Relaxed structures: Zr2Ni

One point defect at a time was put into Zr2Ni: Ni vacancy; H interstitial; C interstitial. The perfect cell has 24 atoms. Its lattice was held, and the atoms relaxed.

A neutral H interstitial in Zr2Ni (I4/mcm), 24-atom cell, relaxed in PBE:
25
Lattice="0 6.5028 -5.2355 0 6.5028 5.2355 6.5028 0 5.2355" pbc="T T T"
Zr 1.054 4.315 -2.611
Zr 2.204 7.55 -2.608
Zr 1.049 2.203 -0.023
Zr 2.19 5.445 -0.005
Zr 4.309 7.565 -0.005
Zr 1.058 8.696 0.007
Ni 3.256 3.281 1.319
Ni 0.001 6.505 1.311
Ni 6.473 6.498 1.319
Ni 3.249 9.753 1.311
Zr 5.439 2.198 2.625
Zr 1.063 4.31 2.606
Zr 4.301 5.453 2.62
Zr 2.192 7.562 2.605
Zr 5.444 8.691 2.606
Zr 4.322 11.936 2.631
Ni 3.248 3.258 3.93
Ni 6.496 6.507 3.93
Ni 3.256 9.757 3.921
Zr 5.423 4.331 5.247
Zr 2.176 5.393 5.246
Zr 4.361 7.578 5.246
Zr 5.456 10.801 5.244
H 2.431 7.323 5.825
Ni 6.5 6.498 9.157

A neutral C interstitial in Zr2Ni (I4/mcm), 24-atom cell, relaxed in PBE:
25
Lattice="0 6.5028 -5.2355 0 6.5028 5.2355 6.5028 0 5.2355" pbc="T T T"
Ni 0.121 6.455 -1.375
Zr 0.686 2.371 0.005
Zr 2.2 5.456 0.005
Zr 4.241 7.547 0.005
Zr 1.153 8.689 0.005
Ni 3.197 3.165 1.226
Ni 6.456 6.491 1.293
Ni 3.217 9.744 1.345
Ni 0.121 6.455 1.385
Zr 2.234 1.063 2.449
Zr 5.427 2.184 2.615
Zr 1.076 4.316 2.644
Zr 4.323 5.384 2.576
Zr 5.427 8.687 2.63
Zr 1.076 10.819 2.602
Zr 4.323 11.887 2.669
Zr 2.234 7.566 2.797
Ni 3.217 3.242 3.901
Ni 3.197 9.668 4.02
Zr 5.321 4.395 5.241
Zr 2.24 5.552 5.241
Zr 4.674 7.496 5.241
C 2.587 7.966 5.241
Zr 5.483 10.743 5.241
Ni 6.456 6.491 9.188
